Fe4PtNi3 (I4/mmm)

Fe4PtNi3 was modelled from Fe4CoNi3 (I4/mmm; itself made from NiFe by substitution) by replacing Co by Pt.

Method
We optimised the atoms and lattice with plane-wave PBEsol in VASP, keeping the symmetry. For comparison we relaxed it with the machine-learned potential PET-OMat-S.

Computing times, on virtual CPUs of a shared server
Method | k-points | One run
PBEsol (VASP) | 11×11×11 | 94 s on 12 CPUs
PET-OMat-S | n/a | under 1 s on 1 CPU
One run is the wall time to compute the 8-atom cell from scratch, at fixed geometry with those k-points, plus any analysis of its bands, orbitals and charges, which differs between methods.

The density of states is a broadened average over interpolated bands, and can be 20% or more from the value at the Fermi level itself. Bulk Fe4PtNi3 was computed with parallel spins. At its relaxed geometry under PBEsol, one antiparallel start ends about 90 meV per magnetic atom higher, and no other order was tried.

Structure
data_Fe4PtNi3
_symmetry_space_group_name_H-M 'I4/mmm'
_symmetry_Int_Tables_number 139
_cell_length_a 5.049
_cell_length_b 5.049
_cell_length_c 7.234
_cell_angle_alpha 90
_cell_angle_beta 90
_cell_angle_gamma 90
loop_
_atom_site_label
_atom_site_fract_x
_atom_site_fract_y
_atom_site_fract_z
Fe1 0.25 0.25 0.25
Pt1 0 0 0
Ni1 0 0.5 0
Ni2 0 0 0.5

Properties
Formation energy (eV/atom): PBEsol gives −0.084, PET-OMat-S gives −0.104
Spin moment per atom (μB): PBEsol gives 1.60
Volume per atom (Å³): PBEsol gives 11.53, PET-OMat-S gives 11.96
Bulk modulus (GPa): PET-OMat-S gives 171
Density of states at E_F (states/eV per atom): PBEsol gives 0.64

It has no band gap in PBEsol, and the states at the Fermi level are mainly Fe d and Ni d.

Stability
At 0 K, PET-OMat-S finds no imaginary vibration in a supercell of 64 atoms.